Monoclinic Pb8S3Se3Te2 from first principles

Pb8S3Se3Te2 was built from Ge8S3Se3Te2 (Pm; itself made from GeSe by substitution) by replacing Ge by Pb.

Structure relaxed by rev-vdW-DF2 in the program VASP. Also run on that structure: the hybrid HSE06@PBE (GPAW).

Computing times, on virtual CPUs of a shared server
Method | k-points | One run
rev-vdW-DF2 (VASP) | 5×5×1 | not given
revTPSS (VASP) | 5×5×1 | not given
HSE06@PBE (GPAW) | 3×3×1 | 2 min on 6 CPUs
One run is the wall time to compute the 16-atom cell from scratch, at fixed geometry with those k-points, plus any analysis of its bands, orbitals and charges, which differs between methods.

An atom moved by 1.2 Å as the cell relaxed, so its bonds may not be those that it was built with. Spin-orbit coupling is left out of the properties listed below, though the crystal holds Pb and Te. The formation energy's elemental references include the S8 molecule.

The crystal is monoclinic (Pm). Its primitive cell in POSCAR format:
Pb8S3Se3Te2
1.0
4.3857 0 -0.0121
0 4.3737 0
-0.0478 0 24.9593
S Pb Se Te
3 8 3 2
Direct
0.7277 0 0.0577
0.2628 0.5 0.9375
0.2357 0.5 0.6951
0.2717 0.5 0.0513
0.749 0 0.431
0.74 0 0.1731
0.2496 0.5 0.3127
0.2618 0.5 0.5733
0.7452 0 0.9354
0.7754 0 0.6892
0.251 0.5 0.8108
0.7447 0 0.3119
0.7539 0 0.5708
0.7437 0 0.8165
0.2486 0.5 0.4467
0.239 0.5 0.187

Property | Method and value
Band gap (eV) | rev-vdW-DF2 gives 0.37, HSE06@PBE gives 0.55
Formation energy (eV/atom) | rev-vdW-DF2 gives −0.524
Volume per atom (Å³) | rev-vdW-DF2 gives 29.92
Harmonic-mean electron mass (m_e) | rev-vdW-DF2 gives 0.368

In rev-vdW-DF2 the gap is nearly direct; the valence edge is mainly Te p and Pb s. Local-orbital LDA in the program CP2K disagrees on the volume per atom, giving 27.81 Å³.